Relaxed structures: TiNb3CrN5

In TiNb3CrN5, every Ti atom was replaced by Zr, Mo or Ru. Each began in the structure of TiNb3CrN5, and the atoms and the lattice relaxed within its symmetry.

TiNb3CrN5 (Imm2), spin-polarized, unstable to distortion according to a learned potential, relaxed in PBEsol (VASP):
{"group": "Imm2", "cell": {"a": 3.035, "b": 4.281, "c": 15.199}, "sites": [["Cr", "2b", 0, 0.5, 0.2128], ["N", "2a", 0, 0, 0.1957], ["N", "2a", 0, 0, 0.3982], ["N", "2a", 0, 0, 0.6118], ["N", "2a", 0, 0, 0.7998], ["N", "2a", 0, 0, 0.9914], ["Nb", "2b", 0, 0.5, 0.0033], ["Nb", "2b", 0, 0.5, 0.5948], ["Nb", "2b", 0, 0.5, 0.7949], ["Ti", "2b", 0, 0.5, 0.3973]]}

MoNb3CrN5 (Imm2), spin-polarized, unstable to distortion according to a learned potential, relaxed in PBEsol (VASP):
{"group": "Imm2", "cell": {"a": 3.019, "b": 4.261, "c": 15.553}, "sites": [["Cr", "2b", 0, 0.5, 0.1972], ["Mo", "2b", 0, 0.5, 0.3859], ["N", "2a", 0, 0, 0.2022], ["N", "2a", 0, 0, 0.4091], ["N", "2a", 0, 0, 0.6118], ["N", "2a", 0, 0, 0.7875], ["N", "2a", 0, 0, 0.9923], ["Nb", "2b", 0, 0.5, 0.0104], ["Nb", "2b", 0, 0.5, 0.5985], ["Nb", "2b", 0, 0.5, 0.805]]}

RuNb3CrN5 (Imm2), spin-polarized, unstable to distortion according to a learned potential, relaxed in PBEsol (VASP):
{"group": "Imm2", "cell": {"a": 3.065, "b": 4.246, "c": 15.366}, "sites": [["Cr", "2b", 0, 0.5, 0.1965], ["N", "2a", 0, 0, 0.2039], ["N", "2a", 0, 0, 0.408], ["N", "2a", 0, 0, 0.6114], ["N", "2a", 0, 0, 0.7907], ["N", "2a", 0, 0, 0.9934], ["Nb", "2b", 0, 0.5, 0.0094], ["Nb", "2b", 0, 0.5, 0.5992], ["Nb", "2b", 0, 0.5, 0.8059], ["Ru", "2b", 0, 0.5, 0.3817]]}
